Fe3AlSiGe (Pmma)

Fe3AlSiGe was derived from Fe3AlSi2 (P4/mmm) by making a 2 + 2 superlattice of Si and Ge (110) planes (on the ordered crystal's own axes).

The geometry is from r2SCAN (VASP, 500 eV cutoff) under symmetry constraints. Single-point runs followed with the hybrid HSE06 (VASP). Values from PBEsol (GPAW) follow a separate relaxation.

Computing times, on virtual CPUs of a shared AMD EPYC server
Method | k-points | One run
r2SCAN (VASP) | 8×4×4 | not given
r2SCAN (GPAW) | 8×4×4 | 12 min on 8 CPUs
PBEsol (GPAW) | 8×4×4 | 5.5 min on 8 CPUs
TASK (VASP) | 8×4×4 | not given
HSE06 (VASP) | 8×4×4 | not given
One run is the wall time to compute the 24-atom cell from scratch, at fixed geometry with those k-points, plus any analysis of its bands, orbitals and charges, which differs between methods. HSE06 (VASP) takes its exact exchange from every second k-point along each axis.

The properties listed below are for a state with no moment on Fe. HSE06 tends to make a metal's bands too wide and its moments too large, so a GGA is often nearer to measurement. The density of states is a broadened average over interpolated bands, and can be 20% or more from the value at the Fermi level itself.

Formation energy (eV/atom): r2SCAN gives −0.084, PBEsol gives −0.385
Volume per atom (Å³): r2SCAN gives 11.01, PBEsol gives 11.14
Density of states within 0.4 eV of E_F (states/eV per atom): r2SCAN gives 0.58, HSE06 gives 0.19, PBEsol gives 0.70

It has no band gap in r2SCAN, and the states at the Fermi level are mainly Fe d. It has none in HSE06 either.

At 0 K, the machine-learned potential PET-OMat-S finds no imaginary vibration in a supercell of 48 atoms.

The crystal is orthorhombic (Pmma). Its primitive cell in extended XYZ format, in Å:
24
Lattice="0 3.9627 0 0 0 7.9469 8.391 0 0" pbc="T T T"
Al 4.196 1.981 7.944
Al 4.196 1.981 3.976
Al 4.196 0 1.99
Al 4.196 0 5.957
Ge 6.964 1.981 7.915
Ge 6.964 0 2.018
Ge 1.427 1.981 7.915
Ge 1.427 0 2.018
Si 6.971 1.981 4.014
Si 6.971 0 5.92
Si 1.42 1.981 4.014
Si 1.42 0 5.92
Fe 0 0 7.875
Fe 0 0 4.02
Fe 0 1.981 2.059
Fe 0 1.981 5.914
Fe 5.675 0 7.922
Fe 5.681 0 3.999
Fe 5.675 1.981 2.012
Fe 5.681 1.981 5.935
Fe 2.716 0 7.922
Fe 2.71 0 3.999
Fe 2.716 1.981 2.012
Fe 2.71 1.981 5.935